Relaxed structures: ScZn2

In ScZn2, every Zn atom was replaced by Ga or Cd. Each began in the structure of ScZn2, and the atoms and the lattice relaxed within its symmetry.

ScZn2 (P6/mmm), relaxed in HSE12s (our DFT code):
{"group": "P6/mmm", "cell": {"a": 4.394, "c": 3.204}, "sites": [["Sc", "1b", 0, 0, 0.5], ["Zn", "2c", "1/3", "2/3", 0]]}

ScGa2 (P6/mmm), unstable to distortion according to a learned potential, relaxed in PBEsol (GPAW) (doubtful):
{"group": "P6/mmm", "cell": {"a": 4.313, "c": 3.204}, "sites": [["Ga", "2c", "1/3", "2/3", 0], ["Sc", "1b", 0, 0, 0.5]]}

ScGa2 (P6/mmm), unstable to distortion according to a learned potential, relaxed in LDA (our DFT code):
{"group": "P6/mmm", "cell": {"a": 4.222, "c": 3.196}, "sites": [["Ga", "2c", "1/3", "2/3", 0], ["Sc", "1b", 0, 0, 0.5]]}

ScGa2 (P6/mmm), unstable to distortion according to a learned potential, relaxed in BEEF-vdW (VASP):
{"group": "P6/mmm", "cell": {"a": 4.373, "c": 3.247}, "sites": [["Ga", "2c", "1/3", "2/3", 0], ["Sc", "1b", 0, 0, 0.5]]}

ScGa2 (P6/mmm), unstable to distortion according to a learned potential, relaxed in HSE06 (our DFT code):
{"group": "P6/mmm", "cell": {"a": 4.291, "c": 3.321}, "sites": [["Ga", "2c", "1/3", "2/3", 0], ["Sc", "1b", 0, 0, 0.5]]}

ScGa2 (P6/mmm), unstable to distortion according to a learned potential, relaxed in HSE12s (our DFT code):
{"group": "P6/mmm", "cell": {"a": 4.298, "c": 3.323}, "sites": [["Ga", "2c", "1/3", "2/3", 0], ["Sc", "1b", 0, 0, 0.5]]}

ScCd2 (P6/mmm), relaxed in PBEsol (GPAW):
{"group": "P6/mmm", "cell": {"a": 4.77, "c": 3.15}, "sites": [["Cd", "2c", "1/3", "2/3", 0], ["Sc", "1b", 0, 0, 0.5]]}

ScCd2 (P6/mmm), relaxed in LDA (our DFT code):
{"group": "P6/mmm", "cell": {"a": 4.719, "c": 3.1}, "sites": [["Cd", "2c", "1/3", "2/3", 0], ["Sc", "1b", 0, 0, 0.5]]}

ScCd2 (P6/mmm), relaxed in BEEF-vdW (VASP):
{"group": "P6/mmm", "cell": {"a": 4.937, "c": 3.207}, "sites": [["Cd", "2c", "1/3", "2/3", 0], ["Sc", "1b", 0, 0, 0.5]]}

ScCd2 (P6/mmm), relaxed in r2SCAN (our DFT code):
{"group": "P6/mmm", "cell": {"a": 4.817, "c": 3.221}, "sites": [["Cd", "2c", "1/3", "2/3", 0], ["Sc", "1b", 0, 0, 0.5]]}

ScCd2 (P6/mmm), relaxed in HSE06 (our DFT code):
{"group": "P6/mmm", "cell": {"a": 4.833, "c": 3.26}, "sites": [["Cd", "2c", "1/3", "2/3", 0], ["Sc", "1b", 0, 0, 0.5]]}

ScCd2 (P6/mmm), relaxed in HSE12s (our DFT code):
{"group": "P6/mmm", "cell": {"a": 4.845, "c": 3.27}, "sites": [["Cd", "2c", "1/3", "2/3", 0], ["Sc", "1b", 0, 0, 0.5]]}

ScCd2 (P6/mmm), held on the lattice of ScZn2, relaxed in PBEsol (GPAW):
{"group": "P6/mmm", "cell": {"a": 4.291, "c": 3.136}, "sites": [["Cd", "2c", "1/3", "2/3", 0], ["Sc", "1b", 0, 0, 0.5]]}

ScCd2 (P6/mmm), held on the lattice of ScZn2, relaxed in LDA (our DFT code):
{"group": "P6/mmm", "cell": {"a": 4.231, "c": 3.095}, "sites": [["Cd", "2c", "1/3", "2/3", 0], ["Sc", "1b", 0, 0, 0.5]]}

ScCd2 (P6/mmm), held on the lattice of ScZn2, relaxed in BEEF-vdW (VASP):
{"group": "P6/mmm", "cell": {"a": 4.399, "c": 3.18}, "sites": [["Cd", "2c", "1/3", "2/3", 0], ["Sc", "1b", 0, 0, 0.5]]}

ScCd2 (P6/mmm), held on the lattice of ScZn2, relaxed in r2SCAN (our DFT code):
{"group": "P6/mmm", "cell": {"a": 4.307, "c": 3.193}, "sites": [["Cd", "2c", "1/3", "2/3", 0], ["Sc", "1b", 0, 0, 0.5]]}

ScCd2 (P6/mmm), held on the lattice of ScZn2, relaxed in HSE06 (our DFT code):
{"group": "P6/mmm", "cell": {"a": 4.371, "c": 3.197}, "sites": [["Cd", "2c", "1/3", "2/3", 0], ["Sc", "1b", 0, 0, 0.5]]}

ScCd2 (P6/mmm), held on the lattice of ScZn2, relaxed in HSE12s (our DFT code):
{"group": "P6/mmm", "cell": {"a": 4.394, "c": 3.204}, "sites": [["Cd", "2c", "1/3", "2/3", 0], ["Sc", "1b", 0, 0, 0.5]]}
